Relaxed structures: CaZrBi2

A uniaxial stress strained CaZrBi2 along [1-100]. Positive strain is tensile. Indices refer to the conventional cell of the ordered crystal (R-3m). On the cubic axes of the simpler crystal in which Ca and Zr aren't told apart, [1-100] is of the type <211>. The atoms and the rest of the lattice relaxed, so that the only stress is the imposed one.

CaZrBi2 (R-3m), relaxed in r2SCAN:
{"group": "R-3m", "cell": {"a": 4.31, "c": 22.402}, "sites": [["Bi", "6c", 0, 0, 0.2431], ["Ca", "3a", 0, 0, 0], ["Zr", "3b", 0, 0, 0.5]]}

CaZrBi2 (R-3m), relaxed in PBEsol:
{"group": "R-3m", "cell": {"a": 4.23, "c": 22.359}, "sites": [["Bi", "6c", 0, 0, 0.2435], ["Ca", "3a", 0, 0, 0], ["Zr", "3b", 0, 0, 0.5]]}

CaZrBi2 (R-3m), relaxed in HSE06:
{"group": "R-3m", "cell": {"a": 4.289, "c": 22.461}, "sites": [["Bi", "6c", 0, 0, 0.2426], ["Ca", "3a", 0, 0, 0], ["Zr", "3b", 0, 0, 0.5]]}

CaZrBi2 (R-3m), relaxed in HSE12s:
{"group": "R-3m", "cell": {"a": 4.294, "c": 22.48}, "sites": [["Bi", "6c", 0, 0, 0.2425], ["Ca", "3a", 0, 0, 0], ["Zr", "3b", 0, 0, 0.5]]}

CaZrBi2 (R-3m), -2.4% uniaxial strain along [1-100], relaxed in r2SCAN:
{"group": "C2/m", "cell": {"a": 7.286, "b": 4.335, "c": 7.948, "beta": 108.52}, "sites": [["Bi", "4i", 0.2434, 0, 0.7296], ["Ca", "2a", 0, 0, 0], ["Zr", "2d", 0, 0.5, 0.5]]}

CaZrBi2 (R-3m), -2.4% uniaxial strain along [1-100], relaxed in PBEsol:
{"group": "C2/m", "cell": {"a": 7.15, "b": 4.258, "c": 7.932, "beta": 108.37}, "sites": [["Bi", "4i", 0.2438, 0, 0.7306], ["Ca", "2a", 0, 0, 0], ["Zr", "2d", 0, 0.5, 0.5]]}

CaZrBi2 (R-3m), -2.4% uniaxial strain along [1-100], relaxed in HSE06:
{"group": "C2/m", "cell": {"a": 7.251, "b": 4.315, "c": 7.963, "beta": 108.41}, "sites": [["Bi", "4i", 0.2429, 0, 0.7282], ["Ca", "2a", 0, 0, 0], ["Zr", "2d", 0, 0.5, 0.5]]}

CaZrBi2 (R-3m), -1.2% uniaxial strain along [1-100], relaxed in r2SCAN:
{"group": "C2/m", "cell": {"a": 7.375, "b": 4.322, "c": 7.909, "beta": 108.46}, "sites": [["Bi", "4i", 0.2432, 0, 0.7295], ["Ca", "2a", 0, 0, 0], ["Zr", "2d", 0, 0.5, 0.5]]}

CaZrBi2 (R-3m), -1.2% uniaxial strain along [1-100], relaxed in PBEsol:
{"group": "C2/m", "cell": {"a": 7.238, "b": 4.243, "c": 7.887, "beta": 108.24}, "sites": [["Bi", "4i", 0.2436, 0, 0.7305], ["Ca", "2a", 0, 0, 0], ["Zr", "2d", 0, 0.5, 0.5]]}

CaZrBi2 (R-3m), -1.2% uniaxial strain along [1-100], relaxed in HSE06:
{"group": "C2/m", "cell": {"a": 7.34, "b": 4.302, "c": 7.924, "beta": 108.35}, "sites": [["Bi", "4i", 0.2427, 0, 0.728], ["Ca", "2a", 0, 0, 0], ["Zr", "2d", 0, 0.5, 0.5]]}

CaZrBi2 (R-3m), +1.2% uniaxial strain along [1-100], relaxed in r2SCAN:
{"group": "C2/m", "cell": {"a": 7.554, "b": 4.297, "c": 7.835, "beta": 108.41}, "sites": [["Bi", "4i", 0.243, 0, 0.7292], ["Ca", "2a", 0, 0, 0], ["Zr", "2d", 0, 0.5, 0.5]]}

CaZrBi2 (R-3m), +1.2% uniaxial strain along [1-100], relaxed in PBEsol:
{"group": "C2/m", "cell": {"a": 7.414, "b": 4.216, "c": 7.801, "beta": 108.06}, "sites": [["Bi", "4i", 0.2433, 0, 0.7302], ["Ca", "2a", 0, 0, 0], ["Zr", "2d", 0, 0.5, 0.5]]}

CaZrBi2 (R-3m), +1.2% uniaxial strain along [1-100], relaxed in HSE06:
{"group": "C2/m", "cell": {"a": 7.519, "b": 4.276, "c": 7.849, "beta": 108.27}, "sites": [["Bi", "4i", 0.2425, 0, 0.7277], ["Ca", "2a", 0, 0, 0], ["Zr", "2d", 0, 0.5, 0.5]]}

CaZrBi2 (R-3m), +2.4% uniaxial strain along [1-100], relaxed in r2SCAN:
{"group": "C2/m", "cell": {"a": 7.644, "b": 4.285, "c": 7.801, "beta": 108.42}, "sites": [["Bi", "4i", 0.2429, 0, 0.729], ["Ca", "2a", 0, 0, 0], ["Zr", "2d", 0, 0.5, 0.5]]}

CaZrBi2 (R-3m), +2.4% uniaxial strain along [1-100], relaxed in PBEsol:
{"group": "C2/m", "cell": {"a": 7.502, "b": 4.204, "c": 7.759, "beta": 108.0}, "sites": [["Bi", "4i", 0.2432, 0, 0.7301], ["Ca", "2a", 0, 0, 0], ["Zr", "2d", 0, 0.5, 0.5]]}

CaZrBi2 (R-3m), +2.4% uniaxial strain along [1-100], relaxed in HSE06:
{"group": "C2/m", "cell": {"a": 7.608, "b": 4.263, "c": 7.813, "beta": 108.27}, "sites": [["Bi", "4i", 0.2425, 0, 0.7276], ["Ca", "2a", 0, 0, 0], ["Zr", "2d", 0, 0.5, 0.5]]}

CaZrBi2 (R-3m), +2.4% uniaxial strain along [1-100], relaxed in HSE12s:
{"group": "C2/m", "cell": {"a": 7.617, "b": 4.269, "c": 7.821, "beta": 108.29}, "sites": [["Bi", "4i", 0.2423, 0, 0.7271], ["Ca", "2a", 0, 0, 0], ["Zr", "2d", 0, 0.5, 0.5]]}

CaZrBi2 (R-3m), +2.4% uniaxial strain along [1-100], other dimensions held, relaxed in r2SCAN:
{"group": "C2/m", "cell": {"a": 7.644, "b": 4.31, "c": 7.889, "beta": 108.84}, "sites": [["Bi", "4i", 0.2433, 0, 0.728], ["Ca", "2a", 0, 0, 0], ["Zr", "2d", 0, 0.5, 0.5]]}

CaZrBi2 (R-3m), +2.4% uniaxial strain along [1-100], other dimensions held, relaxed in PBEsol:
{"group": "C2/m", "cell": {"a": 7.502, "b": 4.23, "c": 7.861, "beta": 108.55}, "sites": [["Bi", "4i", 0.2437, 0, 0.7289], ["Ca", "2a", 0, 0, 0], ["Zr", "2d", 0, 0.5, 0.5]]}

CaZrBi2 (R-3m), +2.4% uniaxial strain along [1-100], other dimensions held, relaxed in HSE06:
{"group": "C2/m", "cell": {"a": 7.608, "b": 4.289, "c": 7.904, "beta": 108.71}, "sites": [["Bi", "4i", 0.2429, 0, 0.7264], ["Ca", "2a", 0, 0, 0], ["Zr", "2d", 0, 0.5, 0.5]]}
